Relaxed structures: InGaAlN3

Biaxial strain was applied to InGaAlN3 in the (0001) plane. Positive strain is tensile. Indices refer to the conventional cell of the ordered crystal (P3m1). The atoms and the rest of the lattice relaxed, so that the only stress is the imposed one.

InGaAlN3 (P3m1), -1.5% biaxial strain in the (0001) plane, relaxed in PBEsol (VASP):
{"group": "P3m1", "cell": {"a": 3.217, "c": 16.217}, "sites": [["Al", "1b", "1/3", "2/3", 0.0094], ["Al", "1b", "1/3", "2/3", 0.3212], ["Ga", "1a", 0, 0, 0.1646], ["Ga", "1b", "1/3", "2/3", 0.6652], ["In", "1a", 0, 0, 0.4904], ["In", "1a", 0, 0, 0.8376], ["N", "1a", 0, 0, 0.0447], ["N", "1a", 0, 0, 0.3563], ["N", "1a", 0, 0, 0.7042], ["N", "1b", "1/3", "2/3", 0.2049], ["N", "1b", "1/3", "2/3", 0.547], ["N", "1b", "1/3", "2/3", 0.8945]]}

InGaAlN3 (P3m1), -0.75% biaxial strain in the (0001) plane, relaxed in PBEsol (VASP):
{"group": "P3m1", "cell": {"a": 3.241, "c": 16.15}, "sites": [["Al", "1b", "1/3", "2/3", 0.0096], ["Al", "1b", "1/3", "2/3", 0.3214], ["Ga", "1a", 0, 0, 0.1649], ["Ga", "1b", "1/3", "2/3", 0.6655], ["In", "1a", 0, 0, 0.4909], ["In", "1a", 0, 0, 0.8381], ["N", "1a", 0, 0, 0.0444], ["N", "1a", 0, 0, 0.3561], ["N", "1a", 0, 0, 0.704], ["N", "1b", "1/3", "2/3", 0.2046], ["N", "1b", "1/3", "2/3", 0.5466], ["N", "1b", "1/3", "2/3", 0.894]]}

InGaAlN3 (P3m1), +0.75% biaxial strain in the (0001) plane, relaxed in PBEsol (VASP):
{"group": "P3m1", "cell": {"a": 3.29, "c": 16.015}, "sites": [["Al", "1b", "1/3", "2/3", 0.0099], ["Al", "1b", "1/3", "2/3", 0.3219], ["Ga", "1a", 0, 0, 0.1654], ["Ga", "1b", "1/3", "2/3", 0.666], ["In", "1a", 0, 0, 0.4921], ["In", "1a", 0, 0, 0.8392], ["N", "1a", 0, 0, 0.0437], ["N", "1a", 0, 0, 0.3557], ["N", "1a", 0, 0, 0.7034], ["N", "1b", "1/3", "2/3", 0.2039], ["N", "1b", "1/3", "2/3", 0.5457], ["N", "1b", "1/3", "2/3", 0.8931]]}

InGaAlN3 (P3m1), +1.5% biaxial strain in the (0001) plane, relaxed in PBEsol (VASP):
{"group": "P3m1", "cell": {"a": 3.315, "c": 15.946}, "sites": [["Al", "1b", "1/3", "2/3", 0.0101], ["Al", "1b", "1/3", "2/3", 0.3221], ["Ga", "1a", 0, 0, 0.1656], ["Ga", "1b", "1/3", "2/3", 0.6663], ["In", "1a", 0, 0, 0.4927], ["In", "1a", 0, 0, 0.8397], ["N", "1a", 0, 0, 0.0434], ["N", "1a", 0, 0, 0.3555], ["N", "1a", 0, 0, 0.7032], ["N", "1b", "1/3", "2/3", 0.2035], ["N", "1b", "1/3", "2/3", 0.5453], ["N", "1b", "1/3", "2/3", 0.8926]]}

InGaAlN3 (P3m1), +1.5% biaxial strain in the (0001) plane, other dimensions held, relaxed in PBEsol (VASP):
{"group": "P3m1", "cell": {"a": 3.315, "c": 16.082}, "sites": [["Al", "1b", "1/3", "2/3", 0.0098], ["Al", "1b", "1/3", "2/3", 0.3219], ["Ga", "1a", 0, 0, 0.1654], ["Ga", "1b", "1/3", "2/3", 0.666], ["In", "1a", 0, 0, 0.4925], ["In", "1a", 0, 0, 0.8395], ["N", "1a", 0, 0, 0.0436], ["N", "1a", 0, 0, 0.3557], ["N", "1a", 0, 0, 0.7034], ["N", "1b", "1/3", "2/3", 0.2039], ["N", "1b", "1/3", "2/3", 0.5456], ["N", "1b", "1/3", "2/3", 0.8928]]}
